Crystal record: La2SnSi3Sb2 (Fmmm)

This crystal was modelled from LaSn2Sb (P4/mmm) by replacing 75% of the Sn by Si in an ordered pattern.

Method
The geometry is from r2SCAN (500 eV cutoff) under symmetry constraints. Values from the hybrid HSE06, PBEsol and the machine-learned potential PET-OMat-S follow a separate relaxation.

Computing times, on virtual CPUs of a shared AMD EPYC server
Method | k-points | One run
r2SCAN | 7×7×7 | 74 s on 1 CPU
PBEsol | 7×7×7 | 44 s on 1 CPU
HSE06 | 6×6×6 | 66 s on 6 CPUs
PET-OMat-S | n/a | under 1 s on 1 CPU
One run is the wall time to compute the 8-atom cell from scratch, at fixed geometry with those k-points, plus any analysis of its bands, orbitals and charges, which differs between methods.

A machine-learned potential finds that this structure, once disturbed, distorts and gains at least 37 meV per atom. HSE06 tends to make a metal's bands too wide and its moments too large, so a GGA is often nearer to measurement. The density of states is a broadened average over interpolated bands, and can be 20% or more from the value at the Fermi level itself.

Structure
The crystal is orthorhombic (Fmmm). Its primitive cell in POSCAR format:
La2SnSi3Sb2
1.0
-4.7444 4.5361 0
-4.7444 -4.5361 0
4.7444 0 4.4993
Si Sn Sb La
3 1 2 2
Direct
0.5 0 0.5
0 0.5 0.5
0 0 0.5
0.5 0.5 0.5
0 0.5 0
0.5 0 0
0 0 0
0.5 0.5 0

Properties
Property | r2SCAN | HSE06 | PBEsol | PET-OMat-S
Formation energy (eV/atom) | −0.276 | −0.293 | −0.384 | −0.305
Volume per atom (Å³) | 24.21 | 23.83 | 23.05 | 24.12
Bulk modulus (GPa) | n/a | 67 | 72 | 62
Density of states within 0.4 eV of E_F (states/eV per atom) | 0.57 | 0.50 | 0.59 | n/a
Shear modulus (GPa) | n/a | 30 | 35 | 27
Debye temperature from elasticity (K) | n/a | 253 | 269 | 238

It has no band gap in r2SCAN. It has none in HSE06 either.

Stability
At 0 K, r2SCAN finds it unstable, with imaginary vibration at the zone centre (down to 165i cm⁻¹).